Sn2SSe3 (P-1)

The starting structure is a calculated one from the Open Quantum Materials Database.

Structure relaxed by r2SCAN+D3(BJ) in the program VASP. Also run on that structure: the hybrid HSE06+D3(BJ) (VASP) and TASK (GPAW). Relaxed separately: rev-vdW-DF2 (VASP).

Computing times, on virtual CPUs of a shared Intel Xeon server
Method | k-points | One run
r2SCAN+D3(BJ) (VASP) | 5×5×5 | not given
r2SCAN+D3(BJ) (GPAW) | 5×5×5 | 12 min on 8 CPUs
rev-vdW-DF2 (VASP) | 5×5×5 | not given
TASK (GPAW) | 5×5×5 | 11 min on 8 CPUs
HSE06+D3(BJ) (VASP) | 3×3×3 | not given
One run is the wall time to compute the 12-atom cell from scratch, at fixed geometry with those k-points, plus any analysis of its bands, orbitals and charges, which differs between methods.

The formation energy's elemental references include the S8 molecule. TASK is a meta-GGA for band gaps, whose exchange depends strongly on the kinetic energy density, with LDA correlation.

Property | Method and value
Band gap (eV) | r2SCAN+D3(BJ) gives 0.73, HSE06+D3(BJ) gives 1.14, rev-vdW-DF2 gives 0.19, TASK gives 1.22
Formation energy (eV/atom) | r2SCAN+D3(BJ) gives −0.466, rev-vdW-DF2 gives −0.370
Volume per atom (Å³) | r2SCAN+D3(BJ) gives 25.89, rev-vdW-DF2 gives 26.14

In r2SCAN+D3(BJ) the gap is indirect; the valence edge is mainly Se p; the conduction edge is mainly Sn s and Se p.

The crystal is triclinic (P-1). Its primitive cell in POSCAR format:
Sn2SSe3
1.0
6.6409 -0.1202 0.0663
0.1744 7.5623 0.0597
2.1931 3.6825 6.2329
S Se Sn
2 6 4
Direct
0.2276 0.8705 0.5072
0.7724 0.1295 0.4928
0.2516 0.874 0.9984
0.7484 0.126 0.0016
0.2531 0.3745 0.4981
0.7469 0.6255 0.5019
0.2532 0.3754 0.9986
0.7468 0.6246 0.0014
0.0006 0.0001 0.2528
0.9994 0.9999 0.7472
0.001 0.502 0.7486
0.999 0.498 0.2514